Tetragonal YFeBC from first principles

YFeBC was modelled from ScCoBC (P4mm; itself made from ScCoC2 by substitution) by replacing Co by Fe, then replacing Sc by Y.

The DFT code relaxed the cell in PBEsol, with the DFT code's soft PAW datasets, plane waves to 420 eV, Gaussian smearing of 0.1 eV. A copy was also relaxed with the machine-learned potential MACE-MPA-0.

Computing times, on virtual CPUs of a shared Intel Xeon (Granite Rapids) server
Method | k-points | One run
PBEsol | 10×10×5 | 93 s on 2 CPUs
MACE-MPA-0 | n/a | under 1 s on 1 CPU
One run is the wall time to compute the 8-atom cell from scratch, at fixed geometry with those k-points, plus any analysis of its bands, orbitals and charges, which differs between methods.

The density of states is a broadened average over interpolated bands, and can be 20% or more from the value at the Fermi level itself. The formation energy's elemental references include diamond-cubic C. Bulk YFeBC was computed with parallel spins. At its relaxed geometry under PBEsol, the lower of two antiparallel starts ends about 15 meV per magnetic atom higher, and no other order was tried.

{"space_group": "P4mm (No. 99)", "abc_angstrom": [3.519, 3.519, 7.684], "angles": [90, 90, 90], "sites": [["B", "1b", 0.5, 0.5, 0.3514], ["B", "1b", 0.5, 0.5, 0.1385], ["C", "1a", 0, 0, 0.8439], ["C", "1a", 0, 0, 0.6599], ["Y", "1b", 0.5, 0.5, 0.6782], ["Y", "1a", 0, 0, 0.3403], ["Fe", "2c", 0, 0.5, 0.994]]}

Property | PBEsol | MACE-MPA-0
Formation energy (eV/atom) | −0.197 | −0.232
Spin moment per atom (μB) | 0.37 | n/a
Volume per atom (Å³) | 11.90 | 12.22
Bulk modulus (GPa) | n/a | 149
Density of states at E_F (states/eV per atom) | 0.67 | n/a

It has no band gap in PBEsol.

At 0 K, MACE-MPA-0 finds no imaginary vibration in a supercell of 32 atoms.